Relaxed structures from a DFT study of interstitial Ti in SnO (P4/nmm)

They can include metastable forms and reference structures, such as a clean host or a free molecule. Learned potentials proposed many of the starting structures, and made any amorphous part.

A periodic cell (O24Sn24Ti, charge +4), relaxed in r2SCAN+rVV10:
49
Lattice="7.5891 -3.7946 4.7668 3.7946 7.5891 -4.7668 -3.7946 7.5891 4.7668" pbc="T T T"
Sn 2.916 6.563 -1.154
Sn 2.852 10.496 -1.153
Sn 2.82 2.782 -1.102
Sn 6.594 6.207 -1.043
O 4.802 2.698 -0.072
O 0.787 2.869 -0.051
O 1.03 6.587 -0.07
O 2.982 8.494 -0.087
O 2.86 4.625 -0.001
O 8.389 6.632 0.027
O 1.025 10.375 0.015
O 0.8 14.35 0.045
O 6.676 4.512 0.08
O 4.796 6.464 0.08
O 2.728 0.968 0.499
Sn 0.452 1.046 1.078
Sn 0.91 4.755 1.127
Sn 1.065 8.489 1.13
Sn 4.787 8.543 1.056
Sn 0.924 12.316 1.116
Sn 5.162 1.026 1.173
Sn 4.695 4.597 1.199
Sn 8.538 4.647 1.188
Ti 2.756 0.903 2.376
Sn 6.516 -0.832 3.55
Sn 6.643 10.391 3.497
Sn 6.638 2.873 3.634
Sn 6.719 6.532 3.578
Sn 2.917 6.709 3.602
Sn 2.958 10.322 3.557
Sn 2.786 3.26 3.662
Sn -0.987 6.755 3.74
O 2.701 0.965 4.328
O 6.46 -2.757 4.567
O 6.75 8.465 4.619
O 4.62 2.946 4.733
O 4.845 6.613 4.731
O 6.546 1.018 4.803
O 0.951 2.99 4.799
O 6.708 4.659 4.837
O -0.985 4.874 4.778
O 2.806 4.929 4.83
O 0.979 6.843 4.794
O 3.059 8.523 4.806
O 4.875 10.358 4.766
Sn 4.638 0.989 5.857
Sn 4.985 8.494 5.89
Sn 4.81 4.792 5.973
Sn 0.901 4.862 5.957

A periodic cell (O24Sn24Ti, charge +2), relaxed in r2SCAN+rVV10:
49
Lattice="7.5891 -3.7946 4.7668 3.7946 7.5891 -4.7668 -3.7946 7.5891 4.7668" pbc="T T T"
Sn 2.897 10.443 -1.192
Sn 6.63 6.604 -1.09
Sn 2.865 6.553 -1.01
O 0.982 10.436 -0.192
O 8.54 6.627 0.042
O 2.854 8.537 0.015
O 6.619 8.533 0.002
O 4.751 10.458 0.046
O 2.841 12.346 0.033
O 6.632 4.726 0.096
O 10.453 4.727 0.082
O 0.938 6.63 0.071
O 4.755 6.629 0.121
O 0.915 14.232 0.084
Ti 2.821 2.821 0.248
O 2.817 0.908 0.44
O 4.744 2.802 0.36
O 0.91 2.85 0.44
O 2.845 4.742 0.368
Sn 0.926 8.582 1.018
Sn 0.914 12.28 1.036
Sn 8.554 4.725 1.19
Sn 4.737 8.574 1.194
Sn 0.772 0.767 1.424
Sn 4.923 0.788 1.401
Sn 0.769 4.907 1.406
Sn 4.89 4.872 1.379
Sn -0.994 10.395 2.352
Sn 6.678 6.658 3.431
Sn 6.678 10.522 3.542
Sn 6.687 2.768 3.566
Sn 2.771 6.691 3.578
Sn 2.807 2.836 3.654
Sn 2.784 10.44 3.73
Sn 6.707 -0.955 3.773
Sn -0.957 6.721 3.773
O 6.66 4.697 4.545
O 4.733 6.659 4.536
O 6.676 8.582 4.524
O 4.73 2.85 4.701
O 2.834 4.778 4.73
O 4.77 10.442 4.717
O 2.865 8.523 4.846
O 6.635 0.974 4.86
O 0.956 6.658 4.86
Sn 4.774 4.769 5.708
Sn 4.843 8.529 5.75
Sn 4.703 0.968 5.937
Sn 0.951 4.736 5.966

A periodic cell (O24Sn24Ti), relaxed in r2SCAN+rVV10:
49
Lattice="7.5891 -3.7946 4.7668 3.7946 7.5891 -4.7668 -3.7946 7.5891 4.7668" pbc="T T T"
Sn 2.883 10.433 -1.217
Sn 6.641 6.625 -1.108
Sn 2.842 6.499 -1.009
O 1.035 10.479 -0.146
O 8.512 2.849 0.041
O 2.83 8.495 -0.02
Ti 2.828 2.818 0.138
O 10.402 4.707 0.054
O 6.647 4.764 0.099
O 0.941 6.619 0.11
O 4.74 6.599 0.092
O 8.561 6.654 0.071
O 6.593 8.528 0.067
O 4.696 10.394 0.057
O 0.908 2.816 0.416
O 4.776 2.825 0.413
O 2.864 0.912 0.472
O 2.829 4.742 0.475
Sn 0.94 8.599 1.061
Sn 1.011 12.383 1.111
Sn 8.553 4.741 1.215
Sn 4.701 8.544 1.205
Sn 0.79 0.731 1.348
Sn 4.91 0.797 1.414
Sn 0.784 4.882 1.415
Sn 4.891 4.869 1.394
Sn -0.936 10.442 2.357
Sn 6.674 6.67 3.546
Sn 6.614 10.485 3.503
Sn 2.775 2.798 3.632
Sn 6.692 2.783 3.569
Sn 2.782 6.68 3.582
Sn -0.914 6.796 3.666
Sn 6.721 -0.967 3.76
Sn 2.769 10.444 3.764
O 4.732 2.78 4.589
O 2.742 4.737 4.639
O 6.671 4.68 4.608
O -0.867 4.799 4.628
O 4.697 6.626 4.595
O -2.864 6.73 4.63
O 6.668 8.618 4.614
O 6.666 0.962 4.833
O 0.974 6.713 4.845
O 2.873 8.527 4.849
Sn 4.824 8.503 5.825
Sn 4.722 0.997 5.92
Sn 0.924 4.747 5.881
Sn 4.74 4.72 5.851

A periodic cell (O24Sn24Ti, atomic moments summing to 1.3 μB), relaxed in r2SCAN+rVV10:
49
Lattice="7.5891 -3.7946 4.7668 3.7946 7.5891 -4.7668 -3.7946 7.5891 4.7668" pbc="T T T"
Sn 2.882 10.432 -1.215
Sn 6.633 6.611 -1.091
Sn 2.859 6.481 -1.04
O 2.875 8.491 -0.083
O 1.031 10.45 -0.141
O 10.435 4.708 0.045
O 0.94 6.592 0.028
O 4.712 10.425 0.046
Ti 2.825 2.828 0.149
O 6.632 4.752 0.098
O 4.747 6.594 0.104
O 8.56 6.628 0.053
O 6.596 8.52 0.051
O 0.901 2.822 0.449
O 4.774 2.847 0.41
O 2.857 0.907 0.491
O 2.84 4.754 0.472
Sn 0.976 8.557 1.088
Sn 0.984 12.34 1.072
Sn 8.552 4.707 1.173
Sn 4.688 8.542 1.178
Sn 0.789 0.752 1.376
Sn 4.933 0.819 1.392
Sn 0.793 4.905 1.404
Sn 4.886 4.863 1.417
Sn -0.95 10.435 2.369
Sn 6.642 10.487 3.51
Sn 6.676 2.792 3.567
Sn 2.793 6.678 3.567
Sn 6.663 6.654 3.563
Sn 2.798 2.815 3.658
Sn -0.922 6.798 3.714
Sn 2.733 10.46 3.7
Sn 6.744 -0.956 3.759
O 6.659 4.681 4.634
O 4.697 6.646 4.618
O 6.665 8.615 4.604
O 4.716 2.809 4.689
O 2.789 4.738 4.702
O -0.901 4.795 4.688
O -2.858 6.696 4.724
O 4.722 10.477 4.67
O 6.645 0.965 4.846
O 2.828 8.545 4.766
O 0.979 6.687 4.851
Sn 4.737 4.742 5.823
Sn 4.793 8.565 5.83
Sn 4.715 0.963 5.934
Sn 0.931 4.746 5.91

A periodic cell (O24Sn24Ti, charge -2), relaxed in r2SCAN+rVV10:
49
Lattice="7.5891 -3.7946 4.7668 3.7946 7.5891 -4.7668 -3.7946 7.5891 4.7668" pbc="T T T"
Sn 2.849 6.542 -1.203
Sn 2.856 10.528 -1.179
Sn 6.599 6.615 -1.093
O 2.889 4.633 -0.286
O 2.89 8.59 -0.117
O 1.018 10.471 -0.081
O 8.518 2.915 -0.013
O 10.399 4.738 0.035
O 1.017 6.612 0.018
O 6.581 4.734 0.123
O 4.662 6.608 0.124
O 8.518 6.667 0.055
O 6.546 8.526 0.057
O 4.71 10.501 0.067
O 4.767 2.593 0.181
O 0.892 2.779 0.466
Ti 2.876 2.995 0.483
O 2.836 0.863 0.649
Sn 8.548 4.747 1.181
Sn 1.05 8.556 1.151
Sn 4.661 8.573 1.177
Sn 0.93 12.33 1.164
Sn 4.958 0.764 1.329
Sn 0.808 0.773 1.4
Sn 0.714 5.006 1.498
Sn 4.909 4.955 1.507
Sn -1.014 10.161 2.587
Sn 6.677 6.615 3.537
Sn 2.881 6.662 3.496
Sn 2.752 2.802 3.595
Sn 6.704 2.808 3.565
Sn 6.603 10.47 3.555
Sn -0.984 6.911 3.661
Sn 2.768 10.41 3.708
Sn 6.813 -0.945 3.771
O 4.686 2.803 4.608
O 4.78 6.568 4.632
O 6.631 8.567 4.649
O 2.806 4.732 4.652
O 6.704 4.676 4.708
O -2.921 6.703 4.724
O 1.007 6.717 4.721
O 2.968 8.476 4.736
O -0.925 4.853 4.774
O 6.663 0.992 4.884
Sn 4.703 4.681 5.809
Sn 0.933 4.824 5.896
Sn 4.861 8.489 5.928
Sn 4.694 0.986 5.972

A periodic cell (O24Sn24Ti, charge -2, atomic moments summing to 1.3 μB), relaxed in r2SCAN+rVV10:
49
Lattice="7.5891 -3.7946 4.7668 3.7946 7.5891 -4.7668 -3.7946 7.5891 4.7668" pbc="T T T"
Sn 2.85 6.551 -1.168
Sn 2.861 10.535 -1.187
Sn 6.583 6.63 -1.109
O 2.935 4.582 -0.356
O 2.873 8.578 -0.105
O 1.009 10.477 -0.103
O 8.501 2.887 0.009
O 10.381 4.719 0.048
O 6.619 4.782 0.075
O 1.038 6.599 0.062
O 4.656 6.592 0.108
O 6.558 8.523 0.056
O 4.702 10.474 0.057
O 4.899 2.724 0.353
O 0.822 2.783 0.446
Ti 2.838 2.968 0.495
O 2.858 0.888 0.606
Sn 1.028 8.56 1.121
Sn 8.528 4.756 1.179
Sn 4.668 8.548 1.167
Sn 0.923 12.329 1.158
Sn 0.792 0.78 1.398
Sn 4.971 0.798 1.357
Sn 4.896 4.807 1.442
Sn 0.738 4.901 1.481
Sn -0.954 10.301 2.588
Sn 6.661 6.625 3.54
Sn 2.849 6.655 3.522
Sn 2.757 2.812 3.575
Sn 6.713 2.819 3.567
Sn 6.593 10.48 3.567
Sn -0.96 6.912 3.707
Sn 2.765 10.423 3.722
Sn 6.773 -0.949 3.76
O 4.696 2.814 4.615
O 4.754 6.566 4.63
O 6.625 8.582 4.636
O 2.79 4.722 4.656
O 6.716 4.686 4.718
O -2.914 6.702 4.744
O 2.944 8.466 4.733
O 4.751 -0.913 4.797
O 6.661 1.002 4.842
O -0.931 4.841 4.758
O 1.004 6.701 4.775
Sn 4.706 4.697 5.827
Sn 4.704 0.986 5.928
Sn 0.926 4.791 5.901
Sn 4.838 8.491 5.925

A periodic cell (O24Sn24Ti, charge -4), relaxed in r2SCAN+rVV10:
49
Lattice="7.5891 -3.7946 4.7668 3.7946 7.5891 -4.7668 -3.7946 7.5891 4.7668" pbc="T T T"
Sn 2.881 10.483 -1.161
Sn 2.804 6.476 -1.07
Sn 6.596 6.519 -1.12
O 4.466 2.903 -0.686
O 2.951 8.513 -0.112
O 6.587 8.488 -0.001
O 1.094 10.451 -0.038
O 0.87 14.224 0.015
O 2.483 4.742 0.101
O 4.683 6.494 0.115
O 8.478 6.59 0.064
O 0.877 6.774 0.062
O 4.753 10.455 0.059
O 6.595 4.609 0.157
O 2.809 0.75 0.57
Ti 3.079 2.837 0.567
O 0.963 2.762 0.705
Sn 4.706 8.489 1.146
Sn 8.574 4.753 1.164
Sn 1.04 8.626 1.225
Sn 0.906 12.276 1.208
Sn 0.797 0.75 1.443
Sn 0.827 4.9 1.382
Sn 4.928 0.759 1.55
Sn 4.859 4.824 1.583
Sn -0.967 10.285 2.606
Sn 6.582 6.642 3.477
Sn 2.814 6.777 3.514
Sn 2.807 2.804 3.561
Sn 6.707 2.896 3.559
Sn 2.781 10.486 3.558
Sn 6.662 10.451 3.568
Sn 7.077 -0.961 3.674
Sn -0.964 6.84 3.745
O 4.72 2.776 4.622
O 2.85 4.714 4.633
O 6.589 4.786 4.656
O 4.681 6.724 4.72
O 6.627 8.585 4.684
O 4.815 10.532 4.706
O 6.695 -2.826 4.783
O 6.73 0.923 4.803
O -0.863 4.843 4.76
O 1.042 6.715 4.761
O 2.811 8.712 4.775
Sn 4.692 4.698 5.793
Sn 4.742 0.883 5.915
Sn 0.976 4.804 5.917
Sn 4.786 8.623 5.907

A periodic cell (O24Sn24Ti, charge -3, atomic moments summing to 0.8 μB), relaxed in r2SCAN+rVV10:
49
Lattice="7.5891 -3.7946 4.7668 3.7946 7.5891 -4.7668 -3.7946 7.5891 4.7668" pbc="T T T"
Sn 2.808 6.472 -1.054
Sn 6.614 6.525 -1.141
Sn 2.893 10.462 -1.149
O 4.469 2.895 -0.71
O 2.947 8.493 -0.087
O 1.062 10.438 -0.079
O 8.49 6.576 0.047
O 0.853 6.748 0.044
O 6.593 8.476 -0.01
O 0.89 14.228 0.018
O 6.6 4.595 0.134
O 4.728 6.496 0.08
O 4.761 10.44 0.092
O 2.565 4.796 0.251
O 2.805 0.793 0.55
Ti 3.041 2.839 0.499
O 0.933 2.789 0.662
Sn 8.586 4.734 1.153
Sn 4.716 8.47 1.154
Sn 0.994 8.609 1.204
Sn 0.927 12.286 1.201
Sn 0.807 0.755 1.431
Sn 0.802 4.92 1.406
Sn 4.956 0.809 1.503
Sn 4.905 4.808 1.507
Sn -0.976 10.331 2.574
Sn 6.605 6.665 3.54
Sn 2.816 6.769 3.546
Sn 2.787 10.476 3.527
Sn 2.79 2.792 3.596
Sn 6.673 2.867 3.57
Sn 6.677 10.45 3.555
Sn 7.043 -0.957 3.716
Sn -0.961 6.835 3.746
O 2.835 4.725 4.618
O 4.693 2.76 4.661
O 6.557 4.766 4.651
O 4.674 6.736 4.744
O 6.649 8.583 4.673
O 4.826 10.522 4.69
O 6.709 -2.838 4.789
O 6.7 0.936 4.824
O -0.854 4.818 4.756
O 1.033 6.729 4.801
O 2.799 8.725 4.776
Sn 4.685 4.7 5.822
Sn 4.728 0.877 5.916
Sn 0.977 4.799 5.915
Sn 4.785 8.644 5.912

A periodic cell (O24Sn24Ti, charge -1, atomic moments summing to 0.7 μB), relaxed in r2SCAN+rVV10:
49
Lattice="7.5891 -3.7946 4.7668 3.7946 7.5891 -4.7668 -3.7946 7.5891 4.7668" pbc="T T T"
Sn 2.877 10.433 -1.222
Sn 6.636 6.627 -1.11
Sn 2.857 6.438 -1.047
O 2.864 8.469 -0.102
O 1.055 10.466 -0.124
O 10.416 4.706 0.044
O 0.947 6.576 0.035
Ti 2.836 2.827 0.108
O 6.636 4.771 0.091
O 4.745 6.582 0.089
O 8.562 6.645 0.061
O 6.581 8.522 0.078
O 4.685 10.403 0.059
O 0.907 2.816 0.433
O 4.79 2.847 0.428
O 2.874 0.909 0.503
O 2.844 4.75 0.512
Sn 0.979 8.56 1.095
Sn 1.01 12.372 1.129
Sn 8.548 4.721 1.177
Sn 4.666 8.527 1.177
Sn 0.801 0.74 1.356
Sn 4.932 0.817 1.399
Sn 0.794 4.892 1.407
Sn 4.891 4.865 1.419
Sn -0.921 10.452 2.37
Sn 6.623 10.478 3.499
Sn 6.671 2.796 3.568
Sn 2.797 6.663 3.57
Sn 6.668 6.662 3.604
Sn 2.78 2.806 3.652
Sn -0.92 6.835 3.672
Sn 2.729 10.464 3.714
Sn 6.749 -0.964 3.758
O 4.714 2.777 4.635
O -0.872 4.808 4.621
O 4.685 6.63 4.636
O -2.856 6.734 4.648
O 6.666 8.634 4.637
O 2.742 4.728 4.675
O 6.667 4.669 4.653
O 4.703 10.476 4.712
O 6.653 0.958 4.832
O 0.979 6.71 4.841
O 2.834 8.543 4.763
Sn 4.719 0.983 5.929
Sn 4.75 4.736 5.904
Sn 0.909 4.754 5.883
Sn 4.792 8.548 5.853

A periodic cell (O24Sn24Ti, charge +1, atomic moments summing to 0.6 μB), relaxed in r2SCAN+rVV10:
49
Lattice="7.5891 -3.7946 4.7668 3.7946 7.5891 -4.7668 -3.7946 7.5891 4.7668" pbc="T T T"
Sn 2.888 10.434 -1.206
Sn 6.637 6.613 -1.095
Sn 2.842 6.532 -1.004
O 1.006 10.471 -0.169
O 8.53 2.853 -0.006
O 2.835 8.517 -0.001
O 6.607 8.524 0.042
O 4.724 10.414 0.047
O 10.423 4.706 0.057
O 6.638 4.752 0.103
O 0.929 6.635 0.104
O 4.74 6.61 0.101
O 8.559 6.64 0.058
Ti 2.824 2.818 0.195
O 0.906 2.817 0.438
O 4.764 2.826 0.399
O 2.821 4.742 0.431
O 2.858 0.906 0.454
Sn 0.926 8.603 1.039
Sn 0.986 12.351 1.056
Sn 8.555 4.732 1.201
Sn 4.717 8.553 1.201
Sn 0.782 0.74 1.366
Sn 4.919 0.797 1.416
Sn 0.782 4.896 1.414
Sn 4.884 4.873 1.391
Sn -0.958 10.434 2.367
Sn 6.666 6.667 3.494
Sn 6.638 10.495 3.516
Sn 2.793 2.802 3.64
Sn 6.691 2.784 3.576
Sn 2.782 6.687 3.585
Sn -0.918 6.76 3.709
Sn 2.77 10.447 3.75
Sn 6.719 -0.964 3.765
O 4.734 2.808 4.641
O 6.654 4.701 4.586
O 4.708 6.64 4.58
O 6.671 8.601 4.579
O 2.787 4.742 4.668
O -0.893 4.782 4.7
O -2.861 6.688 4.708
O 6.661 0.964 4.845
O 2.863 8.532 4.847
O 0.977 6.686 4.859
Sn 4.733 4.728 5.779
Sn 4.829 8.522 5.787
Sn 4.717 0.979 5.925
Sn 0.946 4.735 5.918

A periodic cell (O24Sn24Ti, charge +3, atomic moments summing to 0.8 μB), relaxed in r2SCAN+rVV10:
49
Lattice="7.5891 -3.7946 4.7668 3.7946 7.5891 -4.7668 -3.7946 7.5891 4.7668" pbc="T T T"
Sn 2.823 2.769 -1.07
Sn 6.592 6.244 -1.088
Sn 2.894 6.537 -1.15
Sn 2.853 10.49 -1.137
O 4.84 2.688 -0.055
O 1.009 6.567 -0.05
O 2.97 8.498 -0.081
O 0.789 2.854 -0.036
O 6.685 4.537 0.032
O 2.864 4.6 0.042
O 8.379 6.651 0.02
O 1.034 10.389 0.043
O 0.805 14.343 0.007
O 4.816 6.464 0.07
O 2.724 1.014 0.476
Sn 0.456 1.002 1.074
Sn 0.899 4.742 1.149
Sn 1.06 8.48 1.142
Sn 4.783 8.525 1.053
Sn 0.929 12.334 1.118
Sn 5.157 0.962 1.153
Sn 4.725 4.6 1.203
Sn 8.52 4.657 1.171
Ti 2.769 0.998 2.381
Sn 6.617 10.387 3.487
Sn 6.521 -0.848 3.564
Sn 6.646 2.864 3.636
Sn 6.743 6.536 3.578
Sn 2.946 6.681 3.569
Sn 2.96 10.319 3.558
Sn 2.777 3.291 3.707
Sn -0.995 6.759 3.706
O 2.692 1.014 4.33
O 6.445 -2.772 4.576
O 6.756 8.476 4.627
O 4.632 2.959 4.747
O 4.876 6.588 4.714
O 0.963 6.812 4.733
O 6.534 1.008 4.809
O 0.936 3.014 4.826
O 6.723 4.662 4.828
O -1 4.886 4.762
O 3.051 8.483 4.777
O 4.851 10.349 4.774
O 2.81 4.951 4.882
Sn 4.642 0.991 5.85
Sn 4.975 8.472 5.889
Sn 4.832 4.801 5.984
Sn 0.877 4.886 5.959

A periodic cell (O50Sn50Ti, atomic moments summing to 1.2 μB), relaxed in r2SCAN+rVV10:
101
Lattice="0 -11.3837 4.7668 -7.5891 3.7946 9.5336 -11.3837 3.7946 -4.7668" pbc="T T T"
Sn -12.321 -0.967 -1.16
Sn -8.529 2.803 -1.172
Sn -8.534 -1.048 -1.056
Sn -12.347 2.827 -1.149
O -12.323 -2.838 0.048
O -10.448 -0.965 0.044
O -2.839 -0.962 -0.004
O -12.333 0.938 -0.002
O -8.532 0.913 -0.01
O -4.737 0.931 0.02
O -10.428 2.825 -0.024
O -14.223 2.855 0.012
Ti -8.533 -4.756 0.105
O -4.745 -2.828 0.067
O -6.62 -0.967 0.052
O -10.46 -4.76 0.371
O -6.6 -4.757 0.385
O -8.536 -2.827 0.397
Sn -14.216 4.78 1.132
Sn -2.799 -2.85 1.157
Sn -14.226 0.947 1.152
Sn -2.86 0.919 1.177
Sn -10.434 0.968 1.157
Sn -6.642 0.968 1.161
Sn -10.569 -6.81 1.369
Sn -6.47 -6.801 1.365
Sn -10.576 -2.707 1.366
Sn -6.49 -2.702 1.378
Sn -12.315 -0.916 3.51
Sn -8.565 2.826 3.515
Sn -16.117 2.919 3.452
Sn -12.303 2.888 3.516
Sn -4.7 -8.584 3.619
Sn -12.305 -4.762 3.575
Sn -4.727 -4.743 3.615
Sn -8.529 -0.926 3.612
Sn -4.719 -0.924 3.626
Sn -0.85 -8.554 3.718
Sn -8.534 -4.739 3.651
O -16.129 1.025 4.529
O -14.194 -0.926 4.566
O -12.314 0.979 4.644
O -6.646 2.822 4.606
O -14.221 2.903 4.609
O -6.634 -8.56 4.742
O -8.535 -6.656 4.74
O -4.731 -6.668 4.749
O -14.211 -4.755 4.667
O -12.319 -2.834 4.672
O -10.445 -0.925 4.725
O -8.554 0.968 4.746
O -4.724 0.972 4.748
O -10.434 2.862 4.714
O -16.116 4.774 4.72
O -12.307 4.76 4.728
O -0.934 -10.472 4.828
O -2.812 -8.561 4.773
O -12.321 -6.651 4.754
O -2.843 -4.754 4.761
O -10.428 -4.739 4.771
O -6.636 -4.746 4.763
O -8.541 -2.833 4.767
O -4.736 -2.839 4.757
O -6.629 -0.915 4.764
O -18.035 6.631 4.81
Sn -14.232 -2.836 5.772
Sn -14.243 0.99 5.763
Sn -10.432 -6.652 5.905
Sn -6.638 -6.665 5.892
Sn -2.866 -6.651 5.924
Sn -10.47 -2.807 5.887
Sn -6.632 -2.824 5.906
Sn -10.465 0.971 5.867
Sn -6.638 1.008 5.875
Sn -18.002 4.677 5.878
Sn -14.216 4.697 5.871
Sn -16.133 -0.935 7.092
Sn -8.567 -4.732 8.219
Sn -4.743 -4.73 8.217
Sn -4.73 -8.57 8.253
Sn -12.331 -4.718 8.346
Sn -8.579 -0.901 8.282
Sn -12.333 2.832 8.383
Sn -8.528 2.852 8.371
Sn -16.12 -4.645 8.464
Sn -12.42 -0.941 8.482
O -4.739 -6.683 9.317
O -6.687 -4.729 9.301
O -8.564 -6.634 9.371
O -8.55 -2.812 9.384
O -6.637 -0.906 9.37
O -10.413 -4.719 9.467
O -10.449 -0.933 9.502
O -8.53 0.944 9.516
O -14.192 -4.74 9.564
O -12.317 -2.859 9.583
O -16.106 -2.891 9.93
Sn -6.652 -6.642 10.511
Sn -6.633 -2.821 10.496
Sn -10.397 -6.618 10.614
Sn -10.359 -2.846 10.636

A periodic cell (O50Sn50Ti, charge +1, atomic moments summing to 0.5 μB), relaxed in r2SCAN+rVV10:
101
Lattice="0 -11.3837 4.7668 -7.5891 3.7946 9.5336 -11.3837 3.7946 -4.7668" pbc="T T T"
Sn -12.321 -0.953 -1.184
Sn -12.348 2.825 -1.171
Sn -8.53 2.815 -1.185
Sn -8.533 -1.006 -1.073
O -2.84 -0.96 -0.052
O -12.318 -2.836 0.019
O -4.741 -2.832 0.05
O -6.624 -0.96 0.041
O -10.444 -0.948 0.026
O -12.332 0.945 -0.019
O -8.53 0.93 -0.019
O -4.741 0.928 -0.017
O -10.432 2.829 -0.041
O -14.227 2.858 -0.011
Ti -8.535 -4.759 0.137
O -10.449 -4.772 0.329
O -6.611 -4.75 0.323
O -8.531 -2.839 0.333
Sn -2.79 -2.844 1.133
Sn -14.225 0.95 1.131
Sn -2.867 0.916 1.149
Sn -10.436 0.983 1.144
Sn -6.639 0.98 1.147
Sn -14.215 4.778 1.106
Sn -6.455 -6.8 1.337
Sn -10.58 -2.69 1.326
Sn -10.575 -6.822 1.352
Sn -6.482 -2.696 1.351
Sn -16.111 2.922 3.438
Sn -12.296 -4.77 3.538
Sn -12.292 -0.904 3.493
Sn -8.55 2.839 3.54
Sn -12.315 2.88 3.534
Sn -4.704 -8.572 3.599
Sn -8.539 -4.745 3.632
Sn -4.721 -4.743 3.588
Sn -8.524 -0.916 3.595
Sn -4.724 -0.928 3.603
Sn -0.872 -8.555 3.701
O -14.198 -0.935 4.509
O -16.137 1.004 4.481
O -14.212 -4.755 4.628
O -12.305 -2.825 4.634
O -6.627 -8.549 4.725
O -8.538 -6.656 4.73
O -4.727 -6.658 4.729
O -12.324 -6.65 4.727
O -2.836 -4.751 4.736
O -10.432 -4.744 4.749
O -6.639 -4.745 4.727
O -8.546 -2.834 4.735
O -4.733 -2.842 4.733
O -10.433 -0.902 4.719
O -6.63 -0.923 4.746
O -12.339 0.977 4.701
O -8.529 0.982 4.741
O -4.735 0.971 4.728
O -14.236 2.857 4.673
O -10.435 2.865 4.703
O -6.626 2.866 4.67
O -12.333 4.747 4.725
O -16.102 4.766 4.712
O -0.936 -10.473 4.815
O -2.816 -8.558 4.754
O -18.026 6.626 4.792
Sn -14.212 -2.847 5.722
Sn -14.278 0.935 5.694
Sn -10.44 -6.652 5.889
Sn -6.636 -6.655 5.874
Sn -2.865 -6.643 5.9
Sn -10.461 -2.812 5.862
Sn -6.633 -2.83 5.874
Sn -10.446 0.977 5.875
Sn -6.625 0.991 5.878
Sn -18.009 4.678 5.857
Sn -14.222 4.702 5.885
Sn -16.141 -0.947 7.058
Sn -4.736 -4.729 8.133
Sn -4.728 -8.58 8.233
Sn -8.584 -4.741 8.202
Sn -8.579 -0.899 8.248
Sn -12.333 -4.731 8.334
Sn -16.109 -4.672 8.45
Sn -12.341 2.825 8.37
Sn -8.519 2.863 8.353
Sn -12.387 -0.944 8.458
O -6.671 -4.723 9.242
O -4.72 -6.663 9.26
O -8.554 -2.825 9.346
O -6.635 -0.906 9.338
O -8.529 -6.63 9.442
O -10.42 -4.744 9.461
O -10.434 -0.932 9.485
O -8.528 0.956 9.475
O -14.19 -4.736 9.556
O -12.304 -2.857 9.562
O -16.113 -2.882 9.887
Sn -6.6 -6.592 10.432
Sn -6.644 -2.814 10.448
Sn -10.417 -6.621 10.625
Sn -10.355 -2.849 10.62

A periodic cell (O50Sn50Ti, charge +2), relaxed in r2SCAN+rVV10:
101
Lattice="0 -11.3837 4.7668 -7.5891 3.7946 9.5336 -11.3837 3.7946 -4.7668" pbc="T T T"
Sn -12.315 -0.973 -1.172
Sn -12.349 2.83 -1.17
Sn -8.544 2.823 -1.182
Sn -8.533 -0.998 -1.06
O -2.835 -0.963 -0.055
O -12.328 -2.847 0.032
O -4.734 -2.837 0.048
O -10.445 -0.959 0.04
O -6.618 -0.953 0.04
O -12.33 0.932 -0.043
O -8.541 0.935 -0.017
O -4.738 0.928 -0.023
O -10.443 2.845 -0.033
O -14.219 2.855 -0.003
Ti -8.528 -4.762 0.161
O -10.444 -4.76 0.306
O -6.613 -4.764 0.32
O -8.524 -2.844 0.309
Sn -2.79 -2.844 1.132
Sn -14.223 0.935 1.104
Sn -2.869 0.914 1.148
Sn -10.445 0.983 1.133
Sn -6.642 0.982 1.141
Sn -14.218 4.773 1.12
Sn -10.591 -6.816 1.345
Sn -10.586 -2.703 1.326
Sn -6.478 -2.688 1.337
Sn -6.464 -6.809 1.352
Sn -12.272 -0.903 3.494
Sn -8.556 2.825 3.532
Sn -16.122 2.936 3.459
Sn -12.312 2.882 3.536
Sn -4.708 -8.571 3.592
Sn -12.31 -4.751 3.57
Sn -8.539 -4.729 3.616
Sn -4.728 -4.747 3.581
Sn -8.528 -0.925 3.594
Sn -4.719 -0.93 3.605
Sn -0.895 -8.558 3.702
O -16.126 0.995 4.446
O -14.211 -0.925 4.462
O -6.637 -8.551 4.718
O -4.738 -6.661 4.716
O -12.334 -6.63 4.724
O -8.546 -6.639 4.719
O -2.836 -4.759 4.714
O -14.228 -4.722 4.686
O -10.433 -4.721 4.74
O -6.643 -4.743 4.72
O -12.338 -2.81 4.69
O -8.537 -2.833 4.737
O -4.735 -2.841 4.721
O -10.431 -0.92 4.731
O -6.63 -0.92 4.741
O -12.331 0.964 4.69
O -8.539 0.974 4.73
O -4.728 0.964 4.742
O -14.235 2.855 4.666
O -10.436 2.858 4.701
O -6.627 2.856 4.657
O -16.121 4.756 4.743
O -12.334 4.754 4.713
O -0.939 -10.467 4.809
O -2.826 -8.56 4.759
O -18.038 6.624 4.814
Sn -14.265 -2.796 5.653
Sn -14.271 0.935 5.665
Sn -6.639 -6.652 5.859
Sn -10.441 -6.64 5.877
Sn -2.879 -6.645 5.89
Sn -10.45 -2.812 5.881
Sn -6.631 -2.831 5.871
Sn -10.44 0.975 5.874
Sn -6.636 0.983 5.876
Sn -18.024 4.678 5.883
Sn -14.218 4.694 5.892
Sn -16.141 -0.959 7.062
Sn -4.739 -4.729 8.079
Sn -4.731 -8.605 8.238
Sn -8.606 -4.749 8.207
Sn -8.575 -0.917 8.284
Sn -12.354 -4.724 8.357
Sn -12.338 2.823 8.363
Sn -8.514 2.86 8.352
Sn -16.123 -4.689 8.477
Sn -12.376 -0.956 8.477
O -4.738 -6.658 9.207
O -6.665 -4.742 9.199
O -8.534 -6.632 9.429
O -8.533 -2.85 9.398
O -6.639 -0.942 9.404
O -10.436 -4.746 9.459
O -10.429 -0.955 9.507
O -8.528 0.948 9.471
O -14.207 -4.746 9.582
O -12.315 -2.866 9.589
O -16.126 -2.881 9.873
Sn -6.606 -6.601 10.402
Sn -6.609 -2.872 10.398
Sn -10.425 -6.633 10.618
Sn -10.36 -2.867 10.645
